Relaxed structures: TiCo2NiSi2

A uniaxial stress strained TiCo2NiSi2 along [100]. Positive strain is tensile. Indices refer to the conventional cell of the ordered crystal (Pmc21). The atoms and the rest of the lattice relaxed, so that the only stress is the imposed one.

TiCo2NiSi2 (Pmc21), relaxed in PBEsol (VASP):
{"group": "Pmc2_1", "cell": {"a": 3.516, "b": 7.562, "c": 5.158}, "sites": [["Co", "2a", 0, 0.4897, 0.1084], ["Co", "2b", 0.5, 0.0306, 0.916], ["Ni", "2a", 0, 0.1761, 0.6188], ["Si", "2a", 0, 0.1232, 0.1551], ["Si", "2b", 0.5, 0.3324, 0.8488], ["Ti", "2b", 0.5, 0.3277, 0.3529]]}

TiCo2NiSi2 (Pmc21), -3% uniaxial strain along [100], relaxed in PBEsol (VASP):
{"group": "Pmc2_1", "cell": {"a": 3.411, "b": 7.692, "c": 5.211}, "sites": [["Co", "2a", 0, 0.4949, 0.1073], ["Co", "2b", 0.5, 0.0313, 0.9136], ["Ni", "2a", 0, 0.1762, 0.6162], ["Si", "2a", 0, 0.119, 0.1611], ["Si", "2b", 0.5, 0.3312, 0.8495], ["Ti", "2b", 0.5, 0.3287, 0.3524]]}

TiCo2NiSi2 (Pmc21), -1.5% uniaxial strain along [100], relaxed in PBEsol (VASP):
{"group": "Pmc2_1", "cell": {"a": 3.464, "b": 7.624, "c": 5.184}, "sites": [["Co", "2a", 0, 0.4923, 0.1078], ["Co", "2b", 0.5, 0.0308, 0.9146], ["Ni", "2a", 0, 0.1761, 0.6175], ["Si", "2a", 0, 0.1211, 0.1579], ["Si", "2b", 0.5, 0.3318, 0.8493], ["Ti", "2b", 0.5, 0.3283, 0.3529]]}

TiCo2NiSi2 (Pmc21), +1.5% uniaxial strain along [100], relaxed in PBEsol (VASP):
{"group": "Pmc2_1", "cell": {"a": 3.569, "b": 7.507, "c": 5.132}, "sites": [["Co", "2a", 0, 0.4872, 0.1087], ["Co", "2b", 0.5, 0.0308, 0.9177], ["Ni", "2a", 0, 0.1761, 0.6201], ["Si", "2a", 0, 0.1249, 0.153], ["Si", "2b", 0.5, 0.3332, 0.848], ["Ti", "2b", 0.5, 0.3271, 0.3525]]}

TiCo2NiSi2 (Pmc21), +3% uniaxial strain along [100], relaxed in PBEsol (VASP):
{"group": "Pmc2_1", "cell": {"a": 3.622, "b": 7.46, "c": 5.108}, "sites": [["Co", "2a", 0, 0.4847, 0.1088], ["Co", "2b", 0.5, 0.0312, 0.9197], ["Ni", "2a", 0, 0.1763, 0.6215], ["Si", "2a", 0, 0.1261, 0.1516], ["Si", "2b", 0.5, 0.3338, 0.8469], ["Ti", "2b", 0.5, 0.3263, 0.3515]]}

TiCo2NiSi2 (Pmc21), +3% uniaxial strain along [100], other dimensions held, relaxed in PBEsol (VASP):
{"group": "Pmc2_1", "cell": {"a": 3.622, "b": 7.563, "c": 5.158}, "sites": [["Co", "2a", 0, 0.487, 0.1087], ["Co", "2b", 0.5, 0.0333, 0.9206], ["Ni", "2a", 0, 0.1765, 0.6191], ["Si", "2a", 0, 0.123, 0.1562], ["Si", "2b", 0.5, 0.3338, 0.8455], ["Ti", "2b", 0.5, 0.327, 0.3498]]}
